Orthorhombic In5Ga3As8 from first principles

The starting structure is that of InAs (F-43m), with 3/8 of the In replaced by Ga in one ordered arrangement.

We optimised the atoms and lattice with plane-wave r2SCAN in VASP, keeping the symmetry. We then ran the hybrid HSE06 (VASP) on the result. For comparison we relaxed it with PBEsol (VASP).

Computing times, on virtual CPUs of a shared Intel Xeon server
Method | k-points | One run
r2SCAN (VASP) | 6×3×2 | not given
r2SCAN (GPAW) | 6×3×2 | 6.6 min on 8 CPUs
PBEsol (VASP) | 6×3×2 | not given
LAK (VASP) | 6×3×2 | not given
SCAN+rVV10 (VASP) | 6×3×2 | not given
revPBE0 (VASP) | 4×2×1 | not given
HSE06 (VASP) | 4×2×1 | not given
One run is the wall time to compute the 16-atom cell from scratch, at fixed geometry with those k-points, plus any analysis of its bands, orbitals and charges, which differs between methods.

data_In5Ga3As8
_symmetry_space_group_name_H-M 'Pmm2'
_symmetry_Int_Tables_number 25
_cell_length_a 4.199
_cell_length_b 8.402
_cell_length_c 11.912
_cell_angle_alpha 90
_cell_angle_beta 90
_cell_angle_gamma 90
loop_
_atom_site_label
_atom_site_fract_x
_atom_site_fract_y
_atom_site_fract_z
Ga1 0 0.2457 0.1297
Ga2 0.5 0 0.3647
As1 0 0 0.0143
As2 0 0.5 0.019
As3 0.5 0.2394 0.2433
As4 0 0.5 0.496
As5 0 0 0.4805
As6 0.5 0.2489 0.7522
In1 0.5 0.5 0.3667
In2 0 0.2446 0.6203
In3 0.5 0 0.8833
In4 0.5 0.5 0.8844

In has 4 As at 2.60 to 2.65 Å; Ga has 4 As at 2.48 to 2.51 Å.

At 0 K, the machine-learned potential SevenNet-l3i5 finds no imaginary vibration in a supercell of 32 atoms.

Property | Method and value
Band gap (eV) | r2SCAN gives 0.19, HSE06 gives 0.56, PBEsol gives 0.00
Formation energy (eV/atom) | r2SCAN gives −0.393, PBEsol gives −0.219
Volume per atom (Å³) | r2SCAN gives 26.27, PBEsol gives 26.12

The r2SCAN gap is so narrow that the bands may be crossed or inverted. revPBE0 typically makes a semiconductor's gap 0.6 eV too wide. The hybrid revPBE0 in the program VASP disagrees on the band gap, giving 1.17 eV. The tight-binding model GFN1-xTB has no result, as it failed a test of convergence.